Relaxed structures: CoNi7SiGe7

Biaxial strain was applied to CoNi7SiGe7 in the (100) plane. Positive strain is tensile. Indices refer to the conventional cell of the ordered crystal (Cm). The atoms and the rest of the lattice relaxed, so that the only stress is the imposed one.

CoNi7SiGe7 (Cm), +0.75% biaxial strain in the (100) plane, relaxed in PBEsol (VASP):
{"group": "Cm", "cell": {"a": 10.5, "b": 6.819, "c": 5.8, "beta": 90.01}, "sites": [["Co", "2a", 0.3715, 0, 0.1959], ["Ge", "2a", 0.0274, 0, 0.9139], ["Ge", "2a", 0.0311, 0.5, 0.915], ["Ge", "2a", 0.2794, 0.5, 0.5894], ["Ge", "4b", 0.2208, 0.2451, 0.0884], ["Ge", "4b", 0.4682, 0.2466, 0.4146], ["Ni", "2a", 0.1216, 0, 0.3179], ["Ni", "2a", 0.1232, 0.5, 0.3069], ["Ni", "2a", 0.3707, 0.5, 0.1914], ["Ni", "4b", 0.1306, 0.242, 0.6892], ["Ni", "4b", 0.3763, 0.2419, 0.805], ["Si", "2a", 0.2834, 0, 0.5754]]}

CoNi7SiGe7 (Cm), +1.5% biaxial strain in the (100) plane, relaxed in PBEsol (VASP):
{"group": "Cm", "cell": {"a": 10.417, "b": 6.87, "c": 5.844, "beta": 90.01}, "sites": [["Co", "2a", 0.3716, 0, 0.8027], ["Ge", "2a", 0.027, 0, 0.0864], ["Ge", "2a", 0.0309, 0.5, 0.0853], ["Ge", "2a", 0.2788, 0.5, 0.4102], ["Ge", "4b", 0.2212, 0.245, 0.9114], ["Ge", "4b", 0.4685, 0.2464, 0.5858], ["Ni", "2a", 0.1216, 0, 0.6832], ["Ni", "2a", 0.1234, 0.5, 0.695], ["Ni", "2a", 0.3709, 0.5, 0.8068], ["Ni", "4b", 0.1303, 0.2419, 0.3095], ["Ni", "4b", 0.3763, 0.2419, 0.1965], ["Si", "2a", 0.2831, 0, 0.4242]]}

CoNi7SiGe7 (Cm), +2.25% biaxial strain in the (100) plane, relaxed in PBEsol (VASP):
{"group": "Cm", "cell": {"a": 10.338, "b": 6.921, "c": 5.887, "beta": 90.03}, "sites": [["Co", "2a", 0.3717, 0, 0.8012], ["Ge", "2a", 0.0265, 0, 0.0866], ["Ge", "2a", 0.0306, 0.5, 0.0856], ["Ge", "2a", 0.2782, 0.5, 0.4097], ["Ge", "4b", 0.2217, 0.2449, 0.9111], ["Ge", "4b", 0.4689, 0.2462, 0.5861], ["Ni", "2a", 0.1215, 0, 0.6845], ["Ni", "2a", 0.1236, 0.5, 0.6971], ["Ni", "2a", 0.3711, 0.5, 0.8047], ["Ni", "4b", 0.1301, 0.2416, 0.3081], ["Ni", "4b", 0.3763, 0.2419, 0.1981], ["Si", "2a", 0.2828, 0, 0.4238]]}

CoNi7SiGe7 (Cm), +2.25% biaxial strain in the (100) plane, other dimensions held, relaxed in PBEsol (VASP):
{"group": "Cm", "cell": {"a": 10.589, "b": 6.921, "c": 5.887, "beta": 90.04}, "sites": [["Co", "2a", 0.372, 0, 0.1984], ["Ge", "2a", 0.0262, 0, 0.914], ["Ge", "2a", 0.0298, 0.5, 0.9153], ["Ge", "2a", 0.278, 0.5, 0.5894], ["Ge", "4b", 0.2222, 0.2449, 0.0884], ["Ge", "4b", 0.4693, 0.2463, 0.4145], ["Ni", "2a", 0.1224, 0, 0.3162], ["Ni", "2a", 0.1239, 0.5, 0.3039], ["Ni", "2a", 0.3715, 0.5, 0.1941], ["Ni", "4b", 0.1299, 0.2415, 0.6913], ["Ni", "4b", 0.3755, 0.2415, 0.8025], ["Si", "2a", 0.2825, 0, 0.5752]]}
